Relaxed structures: LuScB2S6

In LuScB2S6, one Lu atom in 4 was replaced by Y, Zr or Pb. All runs used one cell of 40 atoms, in which the atoms and the lattice relaxed.

LuScB2S6 (R-3), relaxed in PBEsol (VASP):
{"group": "R-3", "cell": {"a": 5.996, "c": 18.848}, "sites": [["B", "6c", 0, 0, 0.2474], ["Lu", "3a", 0, 0, 0], ["S", "18f", 0.0093, 0.7025, 0.2482], ["Sc", "3b", 0, 0, 0.5]]}

Y substituting for Lu in LuScB2S6 (R-3), 1 in 4, relaxed in r2SCAN (VASP):
{"group": "R-3", "cell": {"a": 12.083, "c": 19.192}, "sites": [["B", "6c", 0, 0, 0.2478], ["B", "18f", 0.0015, 0.5008, 0.2468], ["Lu", "9e", 0, 0.5, 0], ["S", "18f", 0.0044, 0.6522, 0.7515], ["S", "18f", 0.0049, 0.1527, 0.7514], ["S", "18f", 0.0151, 0.1872, 0.0871], ["S", "18f", 0.0178, 0.8382, 0.5817], ["Sc", "3b", 0, 0, 0.5], ["Sc", "9d", 0, 0.5, 0.5], ["Y", "3a", 0, 0, 0]]}

Y substituting for Lu in LuScB2S6 (R-3), 1 in 4, relaxed in PBEsol (VASP):
{"group": "R-3", "cell": {"a": 12.006, "c": 18.914}, "sites": [["B", "6c", 0, 0, 0.2478], ["B", "18f", 0.0016, 0.5007, 0.2468], ["Lu", "9e", 0, 0.5, 0], ["S", "18f", 0.0047, 0.6532, 0.7515], ["S", "18f", 0.0053, 0.1537, 0.7514], ["S", "18f", 0.0144, 0.1865, 0.0873], ["S", "18f", 0.0173, 0.8386, 0.5818], ["Sc", "3b", 0, 0, 0.5], ["Sc", "9d", 0, 0.5, 0.5], ["Y", "3a", 0, 0, 0]]}

Pb substituting for Lu in LuScB2S6 (R-3), 1 in 4, spin-polarized, relaxed in r2SCAN (VASP):
{"group": "R-3", "cell": {"a": 12.113, "c": 19.227}, "sites": [["B", "6c", 0, 0, 0.2478], ["B", "18f", 0.0035, 0.5017, 0.2467], ["Lu", "9e", 0, 0.5, 0], ["Pb", "3a", 0, 0, 0], ["S", "18f", 0.0051, 0.1525, 0.7513], ["S", "18f", 0.0052, 0.6522, 0.7506], ["S", "18f", 0.0155, 0.1929, 0.0884], ["S", "18f", 0.0174, 0.8398, 0.5822], ["Sc", "3b", 0, 0, 0.5], ["Sc", "9d", 0, 0.5, 0.5]]}

Pb substituting for Lu in LuScB2S6 (R-3), 1 in 4, spin-polarized, relaxed in PBEsol (VASP):
{"group": "R-3", "cell": {"a": 12.04, "c": 18.934}, "sites": [["B", "6c", 0, 0, 0.2476], ["B", "18f", 0.0038, 0.5015, 0.2468], ["Lu", "9e", 0, 0.5, 0], ["Pb", "3a", 0, 0, 0], ["S", "18f", 0.0052, 0.6532, 0.7509], ["S", "18f", 0.0052, 0.1533, 0.7515], ["S", "18f", 0.0147, 0.1932, 0.0879], ["S", "18f", 0.0172, 0.8408, 0.5827], ["Sc", "3b", 0, 0, 0.5], ["Sc", "9d", 0, 0.5, 0.5]]}
